Relaxed structures from a DFT study of 2H-MoS2 (P63/mmc) with As on 1% of the S sites (3.7×10²⁰ cm⁻³); bulk layered crystal, periodic array of neutral dopants, at the undoped r2SCAN+rVV10 lattice

They can include metastable forms, forms that only their symmetry keeps from distorting, and reference structures, such as a clean host or a free molecule. Many lattices were held, and may come from another functional.

A doped cell (1 As, 50 Mo and 99 S atoms), relaxed in r2SCAN+rVV10 on the undoped crystal's lattice:
150
Lattice="0 0 -12.4361 7.933 -13.7404 0 -7.933 -13.7404 0" pbc="T T T"
S 0 -23.817 -10.886
S -1.587 -21.069 -10.885
S 1.587 -21.069 -10.885
S -3.173 -18.32 -10.884
S 0 -18.321 -10.884
S 3.173 -18.32 -10.884
S -4.76 -15.572 -10.885
S -1.587 -15.572 -10.884
S 1.587 -15.572 -10.884
S 4.76 -15.572 -10.885
S -6.347 -12.824 -10.886
S -3.173 -12.824 -10.885
S 0 -12.825 -10.884
S 3.173 -12.824 -10.885
S 6.347 -12.824 -10.886
S -4.76 -10.076 -10.885
S -1.587 -10.076 -10.884
S 1.587 -10.076 -10.884
S 4.76 -10.076 -10.885
S -3.173 -7.328 -10.884
S 0 -7.328 -10.884
S 3.173 -7.328 -10.884
S -1.587 -4.58 -10.884
S 1.587 -4.58 -10.884
S 0 -1.832 -10.885
Mo 0 -25.649 -9.327
Mo -1.587 -22.901 -9.328
Mo 1.587 -22.901 -9.328
Mo -3.173 -20.153 -9.327
Mo 0 -20.153 -9.327
Mo 3.173 -20.153 -9.327
Mo -4.76 -17.404 -9.327
Mo -1.587 -17.404 -9.326
Mo 1.587 -17.404 -9.326
Mo 4.76 -17.404 -9.327
Mo -6.346 -14.656 -9.328
Mo -3.173 -14.656 -9.327
Mo 0 -14.657 -9.326
Mo 3.173 -14.656 -9.327
Mo 6.346 -14.656 -9.328
Mo -4.76 -11.908 -9.328
Mo -1.587 -11.909 -9.327
Mo 1.587 -11.909 -9.327
Mo 4.76 -11.908 -9.328
Mo -3.174 -9.16 -9.327
Mo 0 -9.161 -9.327
Mo 3.174 -9.16 -9.327
Mo -1.587 -6.412 -9.327
Mo 1.587 -6.412 -9.327
Mo 0 -3.664 -9.327
S 0 -23.816 -7.771
S -1.586 -21.069 -7.769
S 1.586 -21.069 -7.769
S -3.173 -18.32 -7.769
S 0 -18.321 -7.769
S 3.173 -18.32 -7.769
S -4.76 -15.572 -7.769
S -1.587 -15.572 -7.769
S 1.587 -15.572 -7.769
S 4.76 -15.572 -7.769
S -6.346 -12.825 -7.771
S -3.174 -12.824 -7.769
S 0 -12.824 -7.769
S 3.174 -12.824 -7.769
S 6.346 -12.825 -7.771
S -4.76 -10.076 -7.77
S -1.587 -10.076 -7.769
S 1.587 -10.076 -7.769
S 4.76 -10.076 -7.77
S -3.174 -7.328 -7.769
S 0 -7.328 -7.769
S 3.174 -7.328 -7.769
S -1.587 -4.58 -7.769
S 1.587 -4.58 -7.769
S 0 -1.832 -7.77
As 0 -25.649 -4.855
S -1.588 -22.901 -4.665
S 1.588 -22.901 -4.665
S -3.174 -20.153 -4.666
S 0 -20.156 -4.662
S 3.174 -20.153 -4.666
S -4.761 -17.405 -4.666
S -1.587 -17.405 -4.665
S 1.587 -17.405 -4.665
S 4.761 -17.405 -4.666
S -6.347 -14.657 -4.665
S -3.176 -14.655 -4.662
S 0 -14.656 -4.665
S 3.176 -14.655 -4.662
S 6.347 -14.657 -4.665
S -4.76 -11.907 -4.665
S -1.587 -11.907 -4.666
S 1.587 -11.907 -4.666
S 4.76 -11.907 -4.665
S -3.168 -9.157 -4.668
S 0 -9.159 -4.668
S 3.168 -9.157 -4.668
S -1.585 -6.413 -4.668
S 1.585 -6.413 -4.668
S 0 -3.67 -4.668
Mo 0 -23.804 -3.106
Mo -1.591 -21.067 -3.106
Mo 1.591 -21.067 -3.106
Mo -3.175 -18.322 -3.109
Mo 0 -18.321 -3.108
Mo 3.175 -18.322 -3.109
Mo -4.761 -15.577 -3.106
Mo -1.587 -15.572 -3.108
Mo 1.587 -15.572 -3.108
Mo 4.761 -15.577 -3.106
Mo -6.335 -12.831 -3.106
Mo -3.17 -12.821 -3.106
Mo 0 -12.822 -3.109
Mo 3.17 -12.821 -3.106
Mo 6.335 -12.831 -3.106
Mo -4.751 -10.071 -3.113
Mo -1.584 -10.074 -3.11
Mo 1.584 -10.074 -3.11
Mo 4.751 -10.071 -3.113
Mo -3.17 -7.327 -3.11
Mo 0 -7.328 -3.111
Mo 3.17 -7.327 -3.11
Mo -1.586 -4.583 -3.11
Mo 1.586 -4.583 -3.11
Mo 0 -1.842 -3.113
S 0 -25.649 -1.578
S -1.6 -22.899 -1.552
S 1.6 -22.899 -1.552
S -3.177 -20.152 -1.552
S 0 -20.154 -1.552
S 3.177 -20.152 -1.552
S -4.761 -17.408 -1.552
S -1.588 -17.405 -1.552
S 1.588 -17.405 -1.552
S 4.761 -17.408 -1.552
S -6.352 -14.668 -1.552
S -3.174 -14.656 -1.552
S 0 -14.655 -1.552
S 3.174 -14.656 -1.552
S 6.352 -14.668 -1.552
S -4.752 -11.898 -1.552
S -1.584 -11.905 -1.552
S 1.584 -11.905 -1.552
S 4.752 -11.898 -1.552
S -3.169 -9.158 -1.553
S 0 -9.158 -1.553
S 3.169 -9.158 -1.553
S -1.585 -6.413 -1.553
S 1.585 -6.413 -1.553
S 0 -3.669 -1.553
